Sr3MgZr4O12 (P-42m)

Sr3MgZr4O12 was modelled from SrZrO3 (I4/mcm) by replacing 25% of the Sr by Ca in an ordered pattern, then replacing Ca by Mg.

Method
VASP relaxed the cell in HSE06, with PBE PAW potentials (O, Mg, Sr_sv, Zr_sv), a 520 eV cutoff, Gaussian smearing of 0.02 eV, 25% exact exchange screened at 0.2 1/Å, and energies, forces and stresses corrected to twice the k-points along each axis by r2SCAN's change. A copy was also relaxed with r2SCAN (VASP).

Computing times, on virtual CPUs of a shared Intel Xeon server
Method | k-points | One run
HSE06 (VASP) | 3×3×2 | 14 min on 16 CPUs
r2SCAN (VASP) | 4×4×3 | 4.5 min on 2 CPUs
rMGGAC (VASP) | 4×4×3 | 4.8 min on 6 CPUs
CAM-B3LYP (VASP) | 2×2×2 | 4.2 min on 16 CPUs
HSE06+BSE (VASP) | 4×4×3 | 16 min on 16 CPUs
One run is the wall time to compute the 20-atom cell from scratch, at fixed geometry with those k-points, plus any analysis of its bands, orbitals and charges, which differs between methods. Semilocal runs correct the energies, forces and stresses of HSE06 (VASP) for a coarse k-mesh, and a single run's time leaves them out. The time of a method with +BSE in its name includes its semilocal bands and screening, but not the run whose gap it borrows.

A machine-learned potential finds that this structure, once disturbed, distorts and gains at least 47 meV per atom. The HSE06 k-mesh is coarse, which can put its gap about 0.05 eV off.

Structure
The crystal is tetragonal (P-42m). Its primitive cell in POSCAR format:
Sr3MgZr4O12
1.0
0 5.6951 0
5.6951 0 0
0 0 -8.2746
O Mg Sr Zr
12 1 3 4
Direct
0 0 0.75
0.5 0.5 0.25
0 0 0.25
0.5 0.5 0.75
0.6772 0.1772 0.9714
0.1849 0.6849 0.4935
0.8151 0.3151 0.4935
0.3228 0.8228 0.9714
0.1849 0.3151 0.0065
0.6772 0.8228 0.5286
0.3228 0.1772 0.5286
0.8151 0.6849 0.0065
0.5 0 0.75
0 0.5 0.25
0 0.5 0.75
0.5 0 0.25
0 0 0.9943
0.5 0.5 0.5057
0 0 0.5057
0.5 0.5 0.9943

Properties
Band gap (eV): HSE06 gives 5.38, r2SCAN gives 4.31
Formation energy (eV/atom): HSE06 gives −3.315, r2SCAN gives −3.484
Volume per atom (Å³): HSE06 gives 13.42, r2SCAN gives 13.51
Harmonic-mean electron mass (m_e): r2SCAN gives 1.016

In HSE06 the gap is direct; the valence edge is mainly O p; the conduction edge is mainly Zr d. CAM-B3LYP typically makes a semiconductor's gap 2.5 eV too wide. The hybrid CAM-B3LYP in the program VASP disagrees on the band gap, giving 8.60 eV. TASK in the program GPAW has no result, as it didn't converge within the allowed steps. Excitons were added by the Bethe-Salpeter equation (HSE06+BSE, in VASP), on PBEsol bands moved rigidly to the gap of HSE06. In tests, such excitons' binding energies lay up to 35% above those of published calculations. The ions are held still. In a polar crystal their screening weakens the real binding, at times severalfold if it is well under 1 eV. The equation's k-mesh and limited bands can put its refractive index 5% off, or 10% near the absorption edge. HSE06's gap is often 1 to 3 eV too narrow in a wide-gap crystal, and about 1 eV in a thin film, which puts the excitons too low by as much, and an index up to 15% too high. In HSE06+BSE, the lowest direct exciton's binding energy is 0.52 eV and the mean refractive index at 589 nm is 2.18. The binding energy counts from the smallest direct gap, and that exciton is dark or weak.

Stability
At 0 K, the machine-learned potential SevenNet-l3i5 finds it unstable, with imaginary vibration at the zone centre (down to 172i cm⁻¹).